Monoclinic Rb2PdSSe from first principles

This crystal was modelled from Rb2PdSSe (Imm2) by rearranging the S and Se atoms into a pattern of space group C2/m.

How was it computed?
VASP relaxed the cell in HSE06, with PBE PAW potentials (S, Se, Rb_sv, Pd), a 450 eV cutoff, Gaussian smearing of 0.02 eV, 25% exact exchange screened at 0.2 1/Å, and energies, forces and stresses corrected to twice the k-points along each axis by r2SCAN's change. A copy was also relaxed with r2SCAN (VASP) and the machine-learned potential PET-MAD-S 1.6.

Computing times, on virtual CPUs of a shared Intel Xeon server
Method | k-points | One run
HSE06 (VASP) | 2×2×2 | 17 min on 16 CPUs
r2SCAN (VASP) | 3×3×3 | 5.9 min on 6 CPUs
HLE17 (VASP) | 3×3×3 | 33 min on 2 CPUs
r2SCANh (VASP) | 2×2×2 | 7.2 min on 16 CPUs
PET-MAD-S 1.6 | n/a | under 1 s on 1 CPU
One run is the wall time to compute the 20-atom cell from scratch, at fixed geometry with those k-points, plus any analysis of its bands, orbitals and charges, which differs between methods. Semilocal runs correct the energies, forces and stresses of HSE06 (VASP) for a coarse k-mesh, and a single run's time leaves them out.

The formation energy's elemental references include the S8 molecule. The HSE06 k-mesh is coarse, which can put its gap about 0.05 eV off.

Where are the atoms?
data_Rb2PdSSe
_symmetry_space_group_name_H-M 'C2/m'
_symmetry_Int_Tables_number 12
_cell_length_a 13.474
_cell_length_b 10.062
_cell_length_c 8.398
_cell_angle_alpha 90
_cell_angle_beta 97.62
_cell_angle_gamma 90
loop_
_atom_site_label
_atom_site_fract_x
_atom_site_fract_y
_atom_site_fract_z
S1 0.0524 0 0.8464
S2 0.1957 0 0.399
Se1 0.5518 0 0.3402
Se2 0.3005 0 0.0855
Rb1 0 0.301 0
Rb2 0.253 0.3081 0.2573
Rb3 0 0.1845 0.5
Pd1 0.3709 0 0.3735
Pd2 0.1213 0 0.1233

What does the calculation predict?
Method | Band gap (eV) | Formation energy (eV/atom) | Volume per atom (Å³) | Bulk modulus (GPa)
HSE06 | 2.08 | −1.020 | 28.21 | n/a
r2SCAN | 1.20 | −1.055 | 28.05 | n/a
PET-MAD-S 1.6 | n/a | −1.066 | 27.83 | 33

In HSE06 the gap is indirect.

What is known of its stability?
At 0 K, PET-MAD-S 1.6 finds no imaginary vibration at the zone centre.